Relaxed structures: Bi2Sb4Se3Te6

In Bi2Sb4Se3Te6, one Se atom in 6 (next to 1 Bi and 5 Sb) was replaced by S or As. All runs used one cell of 30 atoms, in which the atoms and the lattice relaxed.

Bi2Sb4Se3Te6 (P1), relaxed in r2SCAN+D3(BJ) (our DFT code):
30
Lattice="-0.0063 -8.4541 -0.0034 10.2929 -2.1062 0.0137 1.2764 2.1189 10.9326" pbc="T T T"
Bi 7.009 -6.338 0.408
Bi 7.012 -2.111 0.41
Te 1.704 -6.335 1.038
Te 1.707 -2.107 1.04
Se 5.305 -8.449 1.824
Se 5.309 -4.222 1.826
Te 9.015 -6.338 2.704
Te 9.018 -2.111 2.705
Sb 3.703 -6.334 3.248
Sb 3.706 -2.107 3.249
Sb 7.435 -8.451 4.066
Sb 7.438 -4.224 4.068
Te 2.153 -4.219 4.663
Te 2.157 0.008 4.665
Se 5.76 -6.334 5.46
Se 5.764 -2.107 5.462
Te 9.446 -8.449 6.202
Te 9.449 -4.222 6.203
Sb 4.134 -4.218 6.878
Sb 4.137 0.009 6.88
Bi 7.842 -6.335 7.683
Bi 7.845 -2.108 7.685
Te 2.572 -6.332 8.29
Te 2.575 -2.104 8.292
Se 6.163 -4.219 9.132
Se 6.166 0.008 9.134
Te 9.924 -6.333 9.906
Te 9.927 -2.106 9.908
Sb 4.534 -6.33 10.557
Sb 4.537 -2.103 10.559

Bi2Sb4Se3Te6 (P1), relaxed in rVV10 (our DFT code):
30
Lattice="-0.0032 -8.6581 -0.0038 10.1889 -2.1608 0.0585 1.31 2.1699 11.1859" pbc="T T T"
Bi 6.992 -6.492 0.439
Bi 6.993 -2.163 0.441
Te 1.592 -6.49 1.081
Te 1.594 -2.161 1.083
Se 5.272 -8.655 1.891
Se 5.273 -4.326 1.893
Te 9.035 -6.492 2.78
Te 9.036 -2.162 2.781
Sb 3.63 -6.49 3.348
Sb 3.631 -2.161 3.35
Sb 7.436 -8.655 4.175
Sb 7.437 -4.326 4.177
Te 2.059 -4.324 4.793
Te 2.06 0.005 4.795
Se 5.729 -6.489 5.606
Se 5.731 -2.16 5.608
Te 9.477 -8.654 6.381
Te 9.479 -4.325 6.383
Sb 4.071 -4.323 7.063
Sb 4.073 0.006 7.065
Bi 7.851 -6.488 7.884
Bi 7.852 -2.159 7.886
Te 2.483 -6.487 8.502
Te 2.485 -2.158 8.503
Se 6.142 -4.323 9.365
Se 6.144 0.006 9.367
Te 9.961 -6.487 10.161
Te 9.963 -2.158 10.163
Sb 4.477 -6.486 10.821
Sb 4.478 -2.157 10.823

Bi2Sb4Se3Te6 (P1), relaxed in LDA (CP2K):
30
Lattice="-0.0051 -8.4247 -0.0058 9.8719 -2.1 0.0569 1.2705 2.1145 10.8893" pbc="T T T"
Bi 6.77 -6.316 0.429
Bi 6.773 -2.103 0.432
Te 1.524 -6.313 1.047
Te 1.526 -2.101 1.05
Se 5.105 -8.419 1.851
Se 5.108 -4.207 1.854
Te 8.763 -6.315 2.709
Te 8.766 -2.103 2.712
Sb 3.523 -6.313 3.253
Sb 3.526 -2.101 3.256
Sb 7.169 -8.42 4.061
Sb 7.171 -4.208 4.064
Te 1.976 -4.205 4.667
Te 1.979 0.008 4.67
Se 5.547 -6.311 5.449
Se 5.549 -2.098 5.452
Te 9.196 -8.418 6.209
Te 9.199 -4.205 6.212
Sb 3.968 -4.204 6.873
Sb 3.97 0.008 6.876
Bi 7.604 -6.31 7.675
Bi 7.607 -2.098 7.678
Te 2.396 -6.308 8.273
Te 2.398 -2.096 8.276
Se 5.939 -4.202 9.116
Se 5.941 0.01 9.119
Te 9.673 -6.308 9.891
Te 9.676 -2.096 9.894
Sb 4.357 -6.307 10.528
Sb 4.36 -2.094 10.531

S substituting for Se (next to 1 Bi and 5 Sb) in Bi2Sb4Se3Te6 (P1), 1 in 6, relaxed in r2SCAN+D3(BJ) (our DFT code):
30
Lattice="-0.0061 -8.4412 -0.0029 10.2659 -2.1033 0.0149 1.274 2.115 10.9169" pbc="T T T"
Bi 7.002 -6.331 0.401
Bi 6.999 -2.105 0.404
Te 1.688 -2.105 1.041
Te 1.72 -6.325 1.075
Se 5.296 -8.439 1.819
Se 5.298 -4.214 1.824
Te 8.987 -6.331 2.71
Te 8.949 -2.106 2.742
Sb 3.689 -2.105 3.244
Sb 3.731 -6.323 3.272
Sb 7.376 -8.415 4.079
Sb 7.379 -4.241 4.079
Te 2.154 -4.221 4.664
Te 2.155 0.016 4.664
S 5.749 -6.326 5.467
Se 5.751 -2.104 5.456
Te 9.416 -8.428 6.189
Te 9.42 -4.226 6.189
Sb 4.159 -4.238 6.852
Sb 4.16 0.034 6.852
Bi 7.774 -6.326 7.635
Bi 7.84 -2.106 7.675
Te 2.608 -2.104 8.241
Te 2.569 -6.32 8.274
Se 6.145 -4.211 9.126
Se 6.148 0.004 9.123
Te 9.882 -6.324 9.854
Te 9.924 -2.103 9.894
Sb 4.518 -6.321 10.548
Sb 4.525 -2.101 10.542

S substituting for Se (next to 1 Bi and 5 Sb) in Bi2Sb4Se3Te6 (P1), 1 in 6, relaxed in rVV10 (our DFT code):
30
Lattice="-0.0044 -8.6405 -0.0045 10.1667 -2.155 0.0566 1.3056 2.1666 11.1675" pbc="T T T"
Bi 6.984 -6.48 0.43
Bi 6.985 -2.155 0.433
Te 1.608 -6.477 1.116
Te 1.576 -2.156 1.083
Se 5.26 -8.637 1.883
Se 5.26 -4.315 1.888
Te 9.008 -6.48 2.784
Te 8.971 -2.155 2.817
Sb 3.616 -2.157 3.342
Sb 3.663 -6.474 3.37
Sb 7.38 -8.613 4.187
Sb 7.382 -4.34 4.187
Te 2.06 -4.322 4.79
Te 2.061 0.014 4.792
S 5.717 -6.474 5.608
Se 5.718 -2.154 5.599
Te 9.446 -8.626 6.364
Te 9.45 -4.323 6.365
Sb 4.096 -4.34 7.029
Sb 4.097 0.033 7.031
Bi 7.78 -6.474 7.83
Bi 7.845 -2.154 7.873
Te 2.518 -2.154 8.447
Te 2.48 -6.47 8.479
Se 6.126 -4.311 9.355
Se 6.129 0.006 9.354
Te 9.918 -6.472 10.102
Te 9.958 -2.152 10.144
Sb 4.462 -6.47 10.809
Sb 4.466 -2.151 10.804

S substituting for Se (next to 1 Bi and 5 Sb) in Bi2Sb4Se3Te6 (P1), 1 in 6, relaxed in LDA (CP2K):
30
Lattice="-0.0051 -8.4083 -0.0054 9.8558 -2.096 0.0573 1.2688 2.1098 10.8689" pbc="T T T"
Bi 6.764 -6.304 0.424
Bi 6.766 -2.098 0.428
Te 1.541 -6.301 1.079
Te 1.512 -2.098 1.051
Se 5.098 -8.404 1.845
Se 5.099 -4.198 1.851
Te 8.743 -6.305 2.713
Te 8.708 -2.097 2.745
Sb 3.514 -2.097 3.249
Sb 3.558 -6.299 3.278
Sb 7.121 -8.378 4.074
Sb 7.124 -4.225 4.076
Te 1.98 -4.204 4.665
Te 1.982 0.015 4.667
S 5.537 -6.3 5.442
Se 5.541 -2.095 5.443
Te 9.174 -8.394 6.193
Te 9.177 -4.205 6.195
Sb 3.995 -4.222 6.839
Sb 3.997 0.035 6.842
Bi 7.55 -6.299 7.629
Bi 7.602 -2.094 7.665
Te 2.398 -6.294 8.25
Te 2.435 -2.094 8.221
Se 5.93 -4.194 9.106
Se 5.934 0.009 9.104
Te 9.638 -6.296 9.838
Te 9.676 -2.093 9.875
Sb 4.348 -6.294 10.513
Sb 4.352 -2.092 10.511

As substituting for Se (next to 1 Bi and 5 Sb) in Bi2Sb4Se3Te6 (P1), 1 in 6, relaxed in r2SCAN+D3(BJ) (our DFT code):
30
Lattice="-0.0295 -8.4053 -0.0033 10.2363 -2.0673 0.0721 1.3417 2.1102 10.8959" pbc="T T T"
Bi 6.978 -6.293 0.426
Bi 7.046 -2.088 0.446
Te 1.625 -6.284 1.068
Te 1.638 -2.065 1.102
Se 5.283 -8.381 1.852
Se 5.306 -4.192 1.862
Te 8.978 -6.289 2.714
Te 9.016 -2.092 2.71
Sb 3.778 -6.28 3.345
Sb 3.67 -2.08 3.284
Sb 7.36 -8.341 4.096
Sb 7.365 -4.225 4.097
Te 2.152 -4.186 4.705
Te 2.172 0.034 4.71
As 5.738 -6.281 5.45
Se 5.765 -2.082 5.466
Te 9.425 -8.383 6.18
Te 9.442 -4.193 6.186
Sb 4.183 -4.227 6.861
Sb 4.217 0.068 6.872
Bi 7.806 -6.288 7.667
Bi 7.865 -2.077 7.68
Te 2.582 -6.284 8.285
Te 2.574 -2.06 8.308
Se 6.156 -4.179 9.127
Se 6.184 0.024 9.122
Te 9.964 -6.283 9.878
Te 9.983 -2.092 9.867
Sb 4.463 -2.087 10.542
Sb 4.511 -6.253 10.563

As substituting for Se (next to 1 Bi and 5 Sb) in Bi2Sb4Se3Te6 (P1), 1 in 6, relaxed in rVV10 (our DFT code):
30
Lattice="-0.0218 -8.6006 0.0001 10.2057 -2.1247 0.1018 1.3644 2.1533 11.1502" pbc="T T T"
Bi 6.995 -6.44 0.455
Bi 7.06 -2.141 0.474
Te 1.552 -6.439 1.106
Te 1.559 -2.116 1.135
Se 5.282 -8.584 1.905
Se 5.3 -4.288 1.912
Te 9.045 -6.439 2.786
Te 9.083 -2.144 2.778
Sb 3.735 -6.436 3.441
Sb 3.628 -2.136 3.371
Sb 7.414 -8.543 4.207
Sb 7.407 -4.333 4.211
Te 2.082 -4.291 4.818
Te 2.098 0.024 4.823
As 5.741 -6.433 5.59
Se 5.766 -2.137 5.607
Te 9.501 -8.584 6.362
Te 9.51 -4.295 6.365
Sb 4.142 -4.337 7.035
Sb 4.169 0.055 7.05
Bi 7.853 -6.44 7.874
Bi 7.898 -2.132 7.878
Te 2.519 -6.438 8.492
Te 2.504 -2.119 8.513
Se 6.172 -4.283 9.356
Se 6.195 0.014 9.352
Te 10.036 -6.433 10.133
Te 10.048 -2.151 10.118
Sb 4.491 -6.412 10.827
Sb 4.439 -2.146 10.806

As substituting for Se (next to 1 Bi and 5 Sb) in Bi2Sb4Se3Te6 (P1), 1 in 6, relaxed in LDA (CP2K):
30
Lattice="-0.0273 -8.3585 0.0042 9.909 -2.0575 0.1002 1.3267 2.0883 10.8339" pbc="T T T"
Bi 6.794 -6.26 0.442
Bi 6.857 -2.074 0.456
Te 1.492 -6.248 1.092
Te 1.499 -2.049 1.103
Se 5.123 -8.341 1.873
Se 5.136 -4.161 1.865
Te 8.786 -6.259 2.716
Te 8.824 -2.093 2.71
Sb 3.61 -6.25 3.323
Sb 3.538 -2.073 3.271
Sb 7.156 -8.303 4.092
Sb 7.152 -4.209 4.088
Te 2.002 -4.165 4.688
Te 2.022 0.029 4.693
As 5.573 -6.254 5.441
Se 5.593 -2.075 5.448
Te 9.232 -8.342 6.185
Te 9.239 -4.176 6.181
Sb 4.039 -4.211 6.839
Sb 4.068 0.057 6.847
Bi 7.603 -6.258 7.636
Bi 7.671 -2.073 7.657
Te 2.432 -6.253 8.262
Te 2.426 -2.056 8.271
Se 5.98 -4.159 9.095
Se 6 0.013 9.103
Te 9.767 -6.256 9.845
Te 9.784 -2.097 9.835
Sb 4.383 -6.237 10.519
Sb 4.345 -2.081 10.498
